Computed properties of Ta6CP5 (Amm2)

Ta6CP5 was modelled from TaN (P-62m) by replacing 16.7% of the N by C in an ordered pattern, then replacing N by P.

r2SCAN: meta-GGA DFT (VASP), gave the structure
HSE06: hybrid DFT (VASP), at the r2SCAN geometry
PBEsol: plane-wave DFT (VASP), relaxed for itself

Computing times, on virtual CPUs of a shared Intel Xeon server
Method | k-points | One run
r2SCAN (VASP) | 6×6×5 | 3.1 min on 8 CPUs
PBEsol (VASP) | 6×6×5 | 3.7 min on 2 CPUs
HSE06 (VASP) | 6×6×6 | 78 min on 16 CPUs
One run is the wall time to compute the 12-atom cell from scratch, at fixed geometry with those k-points, plus any analysis of its bands, orbitals and charges, which differs between methods. HSE06 (VASP) takes its exact exchange from every second k-point along each axis.

A machine-learned potential finds that this structure, once disturbed, distorts and gains at least 200 meV per atom. The formation energy's elemental references include diamond-cubic C and orthorhombic P. HSE06 tends to make a metal's bands too wide and its moments too large, so a GGA is often nearer to measurement. The density of states is a broadened average over interpolated bands, and can be 20% or more from the value at the Fermi level itself.

Formation energy (eV/atom): r2SCAN gives −0.366, PBEsol gives −0.320
Volume per atom (Å³): r2SCAN gives 16.83, PBEsol gives 16.51
Density of states within 0.4 eV of E_F (states/eV per atom): r2SCAN gives 0.25, HSE06 gives 0.19, PBEsol gives 0.29

It has no band gap in r2SCAN, and the states at the Fermi level are mainly Ta d. It has none in HSE06 either. The machine-learned potential PET-MAD-S 1.6 has no result, as it relaxes the crystal to another structure.

The crystal is orthorhombic (Amm2). Its primitive cell in fractional coordinates:
a, b, c = 6.074, 6.018, 6.4 Å; α, β, γ = 90°, 90°, 120.31°
C 0.4035 0 0
P 0.3755 0 0.5
P 0.6308 0.6311 0
P 0.5965 0.606 0.5
P 0.9996 0.3689 0
P 0.9905 0.394 0.5
Ta 0.0557 0 0
Ta 0.9923 0 0.5
Ta 0.3332 0.6886 0.2365
Ta 0.3332 0.6886 0.7635
Ta 0.6446 0.3114 0.2365
Ta 0.6446 0.3114 0.7635